Orthorhombic ZrCoNi from first principles

This crystal was derived from TaCoNi (Cmcm) by replacing Ta by Zr.

We optimised the atoms and lattice with plane-wave r2SCAN, keeping the symmetry. For comparison we relaxed it with the hybrid HSE06 and PBEsol.

Computing times, on virtual CPUs of a shared AMD EPYC server
Method | k-points | One run
r2SCAN | 11×11×8 | 88 s on 1 CPU
PBEsol | 11×11×8 | 42 s on 1 CPU
r2SCAN (second run) | 11×11×8 | 49 s on 1 CPU
HSE06 | 9×9×7 | 54 s on 6 CPUs
HISS | 9×9×7 | 47 s on 6 CPUs
One run is the wall time to compute the 6-atom cell from scratch, at fixed geometry with those k-points, plus any analysis of its bands, orbitals and charges, which differs between methods.

The properties listed below are for a state with no moment on Co or Ni. HSE06 tends to make a metal's bands too wide and its moments too large, so a GGA is often nearer to measurement. The density of states is a broadened average over interpolated bands, and can be 20% or more from the value at the Fermi level itself.

Property | r2SCAN | HSE06 | PBEsol
Formation energy (eV/atom) | −0.256 | −0.094 | −0.377
Volume per atom (Å³) | 13.97 | 13.83 | 13.73
Bulk modulus (GPa) | 182 | 182 | 187
Density of states at E_F (states/eV per atom) | 0.81 | 0.50 | 0.88
Shear modulus (GPa) | 57 | 57 | 57
Debye temperature from elasticity (K) | 364 | 366 | 365

It has no band gap in r2SCAN, and the states at the Fermi level are mainly Co d and Ni d. It has none in HSE06 or HISS either.

A sample of this composition has been made, with a cell that fits Fd-3m (quoted by Brochado Oliveira et al., 1983).

At 0 K, PBEsol finds no imaginary vibration at the zone centre.

The crystal is orthorhombic (Cmcm). Its primitive cell in JSON:
{"lattice_angstrom": [[1.9456, -4.3628, 0.0], [1.9456, 4.3628, 0.0], [0.0, 0.0, 4.9379]], "species": ["Co", "Co", "Ni", "Ni", "Zr", "Zr"], "fractional": [[0.4086, 0.5914, 0.25], [0.5914, 0.4086, 0.75], [0.0, 0.0, 0.0], [0.0, 0.0, 0.5], [0.7024, 0.2976, 0.25], [0.2976, 0.7024, 0.75]]}